Relaxed structures: NiMn

Films of NiMn with (110) faces were cut to different thicknesses. Each has the bulk's composition, and bare surfaces. The in-plane lattice was held at the bulk's, and all atoms relaxed.

The (110) surface of NiMn (P4/mmm), 6.1 Å film, spin-polarized, relaxed in PBE (VASP):
6
Lattice="2.9801 0 0 0 4.0871 0 0 0 17.0873" pbc="T T F"
Mn 0 2.044 6.459
Ni 1.49 0 6.625
Mn 0 0 8.544
Ni 1.49 2.044 8.544
Ni 1.49 0 10.462
Mn 0 2.044 10.628

The (110) surface of NiMn (P4/mmm), 8.2 Å film, spin-polarized, relaxed in PBE (VASP):
8
Lattice="2.9801 0 0 0 4.0871 0 0 0 19.131" pbc="T T F"
Mn 0 2.044 6.435
Ni 1.49 0 6.649
Ni 1.49 2.044 8.519
Mn 0 0 8.553
Ni 1.49 0 10.612
Mn 0 2.044 10.578
Ni 1.49 2.044 12.482
Mn 0 0 12.697

The (110) surface of NiMn (P4/mmm), 10.2 Å film, spin-polarized, relaxed in PBE (VASP):
10
Lattice="2.9801 0 0 0 4.0871 0 0 0 21.1747" pbc="T T F"
Mn 0 2.044 6.443
Ni 1.49 0 6.639
Mn 0 0 8.543
Ni 1.49 2.044 8.542
Ni 1.49 0 10.587
Mn 0 2.044 10.587
Mn 0 0 12.632
Ni 1.49 2.044 12.633
Ni 1.49 0 14.535
Mn 0 2.044 14.732

The (110) surface of NiMn (P4/mmm), 12.3 Å film, spin-polarized, relaxed in PBE (VASP):
12
Lattice="2.9801 0 0 0 4.0871 0 0 0 23.2184" pbc="T T F"
Mn 0 2.044 6.449
Ni 1.49 0 6.654
Ni 1.49 2.044 8.545
Mn 0 0 8.551
Ni 1.49 0 10.606
Mn 0 2.044 10.581
Mn 0 0 12.637
Ni 1.49 2.044 12.612
Ni 1.49 0 14.673
Mn 0 2.044 14.667
Ni 1.49 2.044 16.564
Mn 0 0 16.77
